NaLiMgGeO4 (C2/m)

This crystal was built from Li2ZnGeO4 (P-1; itself made from NaNiO2 by substitution) by replacing Zn by Mg, then making a 2 + 2 superlattice of Li and Na (001) planes (on the ordered crystal's own axes).

Method
PBEsol: plane-wave DFT (Quantum ESPRESSO), gave the structure
HSE06@PBE: hybrid DFT (GPAW), at the PBEsol geometry
SevenNet-0: machine-learned potential, relaxed for itself

Computing times, on virtual CPUs of a shared server
Method | k-points | One run
PBEsol (Quantum ESPRESSO) | 9×9×3 | 4.2 min on 4 CPUs
mBJ (VASP) | 9×9×3 | not given
HSE06@PBE (GPAW) | 5×5×2 | not given
SevenNet-0 | n/a | under 1 s on 1 CPU
One run is the wall time to compute the 16-atom cell from scratch, at fixed geometry with those k-points, plus any analysis of its bands, orbitals and charges, which differs between methods.

Structure
data_NaLiMgGeO4
_symmetry_space_group_name_H-M 'C2/m'
_symmetry_Int_Tables_number 12
_cell_length_a 10.483
_cell_length_b 2.953
_cell_length_c 10.287
_cell_angle_alpha 90
_cell_angle_beta 102.01
_cell_angle_gamma 90
loop_
_atom_site_label
_atom_site_fract_x
_atom_site_fract_y
_atom_site_fract_z
Na1 0.249 0 0.1259
Li1 0.2674 0 0.6114
O1 0.6089 0 0.2017
O2 0.4044 0 0.3098
O3 0.9039 0 0.0798
O4 0.1129 0 0.4285
Mg1 0 0.5 0
Mg2 0 0.5 0.5
Ge1 0.0044 0 0.254

Properties
Property | Method and value
Band gap (eV) | PBEsol gives 3.10, HSE06@PBE gives 4.82
Formation energy (eV/atom) | PBEsol gives −2.105, SevenNet-0 gives −2.050
Volume per atom (Å³) | PBEsol gives 9.73, SevenNet-0 gives 10.05
Bulk modulus (GPa) | SevenNet-0 gives 98
Harmonic-mean electron mass (m_e) | PBEsol gives 0.374

In PBEsol the gap is direct in this ordered cell; the valence edge is mainly O p. mBJ in the program VASP disagrees on the harmonic-mean electron mass, giving 0.517 m_e.

Stability
At 0 K, SevenNet-0 finds no imaginary vibration in a supercell of 64 atoms.